Relaxed structures: ScCdInO4

Films of ScCdInO4 with (11-20) faces were cut to different thicknesses. Each has the bulk's composition, and bare surfaces. Indices refer to the conventional cell of the ordered crystal (R3m). The in-plane lattice was held at the bulk's, and all atoms relaxed.

ScCdInO4 (R3m), relaxed in PBE (VASP):
{"group": "R3m", "cell": {"a": 3.495, "c": 28.262}, "sites": [["Cd", "3a", 0, 0, 0.2242], ["In", "3a", 0, 0, 0.0059], ["O", "3a", 0, 0, 0.1161], ["O", "3a", 0, 0, 0.3021], ["O", "3a", 0, 0, 0.7083], ["O", "3a", 0, 0, 0.8589], ["Sc", "3a", 0, 0, 0.7845]]}

The (11-20) surface of ScCdInO4 (R3m), 3.5 Å film, relaxed in PBE (VASP):
14
Lattice="9.6343 0 0 -1.2682 5.92 0 0 0 14.7477" pbc="T T F"
O 0.914 1.438 6.106
Sc 2.915 2.057 6.482
O 4.965 2.155 6.452
O 7.875 4.237 6.622
O 2.172 3.842 6.709
In -0.162 2.94 7.149
Cd 5.786 4.052 7.11
Cd 6.42 1.092 7.637
In -0.796 5.9 7.599
O 2.806 0.882 8.039
O 8.509 1.277 8.126
Sc 2.281 5.017 8.265
O 4.331 5.115 8.296
O 0.28 4.398 8.641

The (11-20) surface of ScCdInO4 (R3m), 5.2 Å film, relaxed in PBE (VASP):
21
Lattice="9.6343 0 0 -1.2682 5.92 0 0 0 16.4954" pbc="T T F"
O 4.999 1.971 6.309
O 0.871 1.416 6.511
Sc 2.96 1.907 6.507
O 2.63 3.777 6.586
Cd 5.664 3.99 6.575
O 7.78 4.49 6.552
In -0.435 2.991 6.729
In 0.146 0.035 8.248
O 3.168 0.899 8.248
Cd 5.998 1.313 8.248
O 8.246 1.669 8.248
O 0.366 4.34 8.248
Sc 2.501 4.815 8.248
O 4.664 5.047 8.248
In -0.435 2.991 9.766
O 2.63 3.777 9.909
Cd 5.664 3.99 9.92
O 7.78 4.49 9.943
O 0.871 1.416 9.984
Sc 2.96 1.907 9.989
O 4.999 1.971 10.187

The (11-20) surface of ScCdInO4 (R3m), 7.0 Å film, relaxed in PBE (VASP):
28
Lattice="9.6343 0 0 -1.2682 5.92 0 0 0 18.2432" pbc="T T F"
O 4.926 2.108 6.225
O 0.886 1.302 6.472
Sc 2.927 1.876 6.475
O 2.275 3.687 6.649
O 7.917 4.452 6.552
Cd 5.824 4.002 6.653
In -0.215 3.015 6.939
Cd 6.049 1.297 8.038
In 0.09 0.021 8.092
O 3.304 0.867 8.188
O 4.574 5.006 8.174
O 8.244 1.709 8.282
Sc 2.438 4.789 8.261
O 0.326 4.348 8.536
O 0.96 1.388 9.707
Sc 3.072 1.829 9.982
O 7.61 4.669 9.961
O 5.208 2.046 10.069
O 2.67 3.827 10.055
In -0.544 2.981 10.151
Cd 5.414 4.257 10.205
In 0.419 0.055 11.304
O 2.909 0.727 11.594
Cd 6.458 1.042 11.59
O 8.551 1.492 11.691
O 0.252 4.262 11.771
Sc 2.293 4.836 11.768
O 4.292 5.068 12.018

The (11-20) surface of ScCdInO4 (R3m), 8.7 Å film, relaxed in PBE (VASP):
35
Lattice="9.6343 0 0 -1.2682 5.92 0 0 0 19.9909" pbc="T T F"
O 4.912 2.095 6.243
O 0.89 1.263 6.548
Sc 2.922 1.847 6.483
O 2.244 3.663 6.589
Cd 5.858 3.987 6.566
O 7.934 4.465 6.585
In -0.195 3.019 6.863
O 4.558 5.033 8.025
Cd 6.065 1.316 8.067
O 3.236 0.832 8.211
Sc 2.447 4.761 8.211
In 0.138 0.025 8.251
O 8.279 1.738 8.283
O 0.352 4.305 8.494
O 0.928 1.306 9.995
Sc 3.017 1.785 9.995
O 5.169 2.058 9.995
In -0.622 2.981 9.995
O 2.782 3.797 9.995
Cd 5.43 4.289 9.995
O 7.603 4.763 9.995
O 0.352 4.305 11.497
In 0.138 0.025 11.74
O 8.279 1.738 11.708
O 3.236 0.832 11.779
Sc 2.447 4.761 11.78
Cd 6.065 1.316 11.924
O 4.558 5.033 11.966
In -0.195 3.019 13.128
O 0.89 1.263 13.443
O 2.244 3.663 13.402
Cd 5.858 3.987 13.425
O 7.934 4.465 13.406
Sc 2.922 1.847 13.508
O 4.912 2.095 13.748
